Trigonal ZrTaV2N4 from first principles

ZrTaV2N4 was built from TiTaNb2N4 (R-3m; itself made from NbN by substitution) by replacing Ti by Zr, then replacing Nb by V.

PBEsol: plane-wave DFT (VASP), gave the structure
PET-OMAD-S: machine-learned potential, relaxed for itself

Computing times, on virtual CPUs of a shared server
Method | k-points | One run
PBEsol (VASP) | 13×13×13 | 2.8 min on 4 CPUs
PET-OMAD-S | n/a | under 1 s on 1 CPU
One run is the wall time to compute the 8-atom cell from scratch, at fixed geometry with those k-points, plus any analysis of its bands, orbitals and charges, which differs between methods.

A machine-learned potential finds that this structure, once disturbed, distorts and gains at least 9 meV per atom. The density of states is a broadened average over interpolated bands, and can be 20% or more from the value at the Fermi level itself.

data_ZrTaV2N4
_symmetry_space_group_name_H-M 'R-3m'
_symmetry_Int_Tables_number 166
_cell_length_a 3.053
_cell_length_b 3.053
_cell_length_c 29.233
_cell_angle_alpha 90
_cell_angle_beta 90
_cell_angle_gamma 120
loop_
_atom_site_label
_atom_site_fract_x
_atom_site_fract_y
_atom_site_fract_z
N1 0 0 0.1244
N2 0 0 0.3799
Zr1 0 0 0
V1 0 0 0.2489
Ta1 0 0 0.5

At 0 K, PET-OMAD-S finds it unstable, with imaginary vibration at the zone centre (down to 210i cm⁻¹).

Method | Formation energy (eV/atom) | Volume per atom (Å³) | Bulk modulus (GPa) | Density of states at E_F (states/eV per atom)
PBEsol | −1.317 | 9.83 | n/a | 0.57
PET-OMAD-S | −1.315 | 9.78 | 280 | n/a

It has no band gap in PBEsol, and the states at the Fermi level are mainly V d.